Relaxed structures: Ru2NiB2

In Ru2NiB2, one Ru atom in 16 was replaced by Co or Cu. All runs used one cell of 40 atoms, in which the atoms and the lattice relaxed.

Co substituting for Ru in Ru2NiB2 (P4/mbm), 1 in 16, relaxed in r2SCAN:
{"group": "Imm2", "cell": {"a": 7.58, "b": 13.332, "c": 7.565}, "sites": [["B", "4d", 0, 0.1214, 0.3731], ["B", "4d", 0, 0.125, 0.6202], ["B", "4d", 0, 0.3746, 0.378], ["B", "4d", 0, 0.375, 0.6221], ["B", "8e", 0.1211, 0.1233, 0.0027], ["B", "8e", 0.1223, 0.3748, 0.9996], ["Co", "2a", 0, 0, 0.1808], ["Ni", "8e", 0.2471, 0.1233, 0.2486], ["Ni", "8e", 0.2499, 0.1253, 0.7508], ["Ru", "2a", 0, 0, 0.8403], ["Ru", "2b", 0, 0.5, 0.1759], ["Ru", "2b", 0, 0.5, 0.8275], ["Ru", "4c", 0.1739, 0.5, 0.5006], ["Ru", "4c", 0.1743, 0, 0.5018], ["Ru", "4d", 0, 0.248, 0.1706], ["Ru", "4d", 0, 0.2512, 0.8201], ["Ru", "8e", 0.1752, 0.2491, 0.4987]]}

Co substituting for Ru in Ru2NiB2 (P4/mbm), 1 in 16, relaxed in PBEsol:
{"group": "Imm2", "cell": {"a": 7.544, "b": 13.329, "c": 7.53}, "sites": [["B", "4d", 0, 0.125, 0.3776], ["B", "4d", 0, 0.1255, 0.6223], ["B", "4d", 0, 0.375, 0.3795], ["B", "4d", 0, 0.3786, 0.6271], ["B", "8e", 0.1215, 0.3766, 0.9975], ["B", "8e", 0.1226, 0.1252, 0.0004], ["Co", "2b", 0, 0.5, 0.821], ["Ni", "8e", 0.2475, 0.3765, 0.7512], ["Ni", "8e", 0.2498, 0.3747, 0.2492], ["Ru", "2a", 0, 0, 0.1739], ["Ru", "2a", 0, 0, 0.8249], ["Ru", "2b", 0, 0.5, 0.1625], ["Ru", "4c", 0.1743, 0, 0.4997], ["Ru", "4c", 0.1746, 0.5, 0.4986], ["Ru", "4d", 0, 0.249, 0.1783], ["Ru", "4d", 0, 0.2519, 0.8274], ["Ru", "8e", 0.1753, 0.2508, 0.5008]]}

Cu substituting for Ru in Ru2NiB2 (P4/mbm), 1 in 16, relaxed in r2SCAN:
{"group": "Imm2", "cell": {"a": 7.587, "b": 13.335, "c": 7.592}, "sites": [["B", "4d", 0, 0.1247, 0.8794], ["B", "4d", 0, 0.1249, 0.1224], ["B", "4d", 0, 0.3748, 0.8777], ["B", "4d", 0, 0.3761, 0.1207], ["B", "8e", 0.1219, 0.1259, 0.4969], ["B", "8e", 0.1224, 0.3753, 0.4978], ["Cu", "2a", 0, 0, 0.6892], ["Ni", "8e", 0.2465, 0.1233, 0.7479], ["Ni", "8e", 0.2491, 0.3742, 0.7507], ["Ru", "2a", 0, 0, 0.3453], ["Ru", "2b", 0, 0.5, 0.3223], ["Ru", "2b", 0, 0.5, 0.6701], ["Ru", "4c", 0.1724, 0.5, 0.9983], ["Ru", "4c", 0.1753, 0, 0.0057], ["Ru", "4d", 0, 0.2461, 0.6731], ["Ru", "4d", 0, 0.2512, 0.3232], ["Ru", "8e", 0.1754, 0.2487, 0.9997]]}

Cu substituting for Ru in Ru2NiB2 (P4/mbm), 1 in 16, relaxed in PBEsol:
{"group": "Imm2", "cell": {"a": 7.552, "b": 13.331, "c": 7.559}, "sites": [["B", "4d", 0, 0.1246, 0.8791], ["B", "4d", 0, 0.1247, 0.1229], ["B", "4d", 0, 0.3747, 0.8774], ["B", "4d", 0, 0.376, 0.121], ["B", "8e", 0.1223, 0.126, 0.4971], ["B", "8e", 0.1226, 0.3753, 0.4978], ["Cu", "2a", 0, 0, 0.688], ["Ni", "8e", 0.2466, 0.1233, 0.7479], ["Ni", "8e", 0.2493, 0.3742, 0.7507], ["Ru", "2a", 0, 0, 0.3437], ["Ru", "2b", 0, 0.5, 0.3232], ["Ru", "2b", 0, 0.5, 0.6714], ["Ru", "4c", 0.1728, 0.5, 0.9983], ["Ru", "4c", 0.1755, 0, 0.0055], ["Ru", "4d", 0, 0.2465, 0.6734], ["Ru", "4d", 0, 0.2514, 0.3229], ["Ru", "8e", 0.1755, 0.2487, 0.9997]]}
